Relaxed structures: Mg2GeSiN4

One point defect at a time was put into Mg2GeSiN4: N vacancy (site 4 of 4); Si-on-Ge antisite. The perfect cell has 32 atoms. Its lattice was held, and the atoms relaxed.

Mg2GeSiN4 (Pc), relaxed in LDA (VASP):
{"group": "Pc", "cell": {"a": 5.048, "b": 6.499, "c": 5.345, "beta": 90.04}, "sites": [["Ge", "2a", 0.0006, 0.3729, 0.5705], ["Mg", "2a", 0.4905, 0.3677, 0.9178], ["Mg", "2a", 0.9925, 0.1214, 0.086], ["N", "2a", 0.3657, 0.3472, 0.5472], ["N", "2a", 0.4051, 0.091, 0.1106], ["N", "2a", 0.8441, 0.1434, 0.4385], ["N", "2a", 0.9032, 0.3898, 0.9031], ["Si", "2a", 0.5002, 0.1216, 0.4263]]}

A neutral N vacancy (site 4 of 4) in Mg2GeSiN4 (Pc), 32-atom cell, spin-polarized, relaxed in LDA (VASP):
31
Lattice="-5.0458 0 -5.3436 5.0496 0 -5.3472 5.0477 -6.4993 -0.0018" pbc="T T T"
N 1.878 -2.216 -10.446
Mg 2.487 -2.387 -8.466
Si 2.52 -5.714 -8.423
N 4.258 -5.592 -8.309
N 1.847 -4.25 -7.782
Ge 5.054 -4.064 -7.652
Mg -0.073 -0.826 -7.485
N 2.025 -0.6 -7.405
N -0.477 -3.966 -5.871
N 4.586 -3.966 -5.86
Mg 2.494 -4.12 -5.793
Mg 7.532 -4.091 -5.772
Si -2.56 -0.712 -5.756
N 4.29 -0.917 -5.684
Si 2.552 -0.814 -5.731
N 1.95 -2.3 -5.075
Ge 5.061 -2.411 -4.961
Ge 0.046 -2.332 -5.045
Mg -0.064 -5.692 -4.864
Mg 4.979 -5.75 -4.916
N 7.087 -5.923 -4.764
N 1.996 -5.875 -4.724
N -0.48 -2.535 -3.23
N 4.57 -2.537 -3.175
Mg 2.477 -2.415 -3.106
Si 2.501 -5.709 -3.045
N 4.244 -5.591 -3.033
N 1.846 -4.245 -2.393
Ge 5.048 -4.099 -2.3
Mg -0.048 -0.807 -2.229
N 2.022 -0.6 -2.11

A neutral Si-on-Ge antisite in Mg2GeSiN4 (Pc), 32-atom cell, relaxed in LDA (VASP):
32
Lattice="-5.0458 0 -5.3436 5.0496 0 -5.3472 5.0477 -6.4993 -0.0018" pbc="T T T"
N 1.837 -2.26 -10.438
Mg 2.506 -2.392 -8.475
Si 2.531 -5.707 -8.41
N 4.269 -5.576 -8.346
N 1.853 -4.235 -7.766
Ge 5.056 -4.072 -7.66
Mg -0.042 -0.808 -7.542
N 2.047 -0.6 -7.433
N 4.54 -3.959 -5.884
Mg 2.449 -4.091 -5.78
Mg 7.553 -4.097 -5.781
N -0.438 -3.89 -5.822
N 4.246 -0.939 -5.682
Si -2.502 -0.806 -5.73
Si 2.505 -0.794 -5.739
N -0.763 -1.007 -5.629
N 1.757 -2.234 -5.098
Si 0.014 -2.418 -4.969
Ge 5.043 -2.427 -4.972
Mg -0.032 -5.705 -4.892
Mg 4.997 -5.715 -4.887
N 2.069 -5.911 -4.755
N 7.094 -5.898 -4.757
N -0.446 -2.546 -3.279
N 4.537 -2.538 -3.198
Si 2.532 -5.71 -3.06
Mg 2.45 -2.389 -3.128
N 4.269 -5.561 -2.98
N 1.852 -4.245 -2.412
Ge 5.055 -4.057 -2.279
Mg -0.034 -0.805 -2.225
N 2.06 -0.595 -2.074
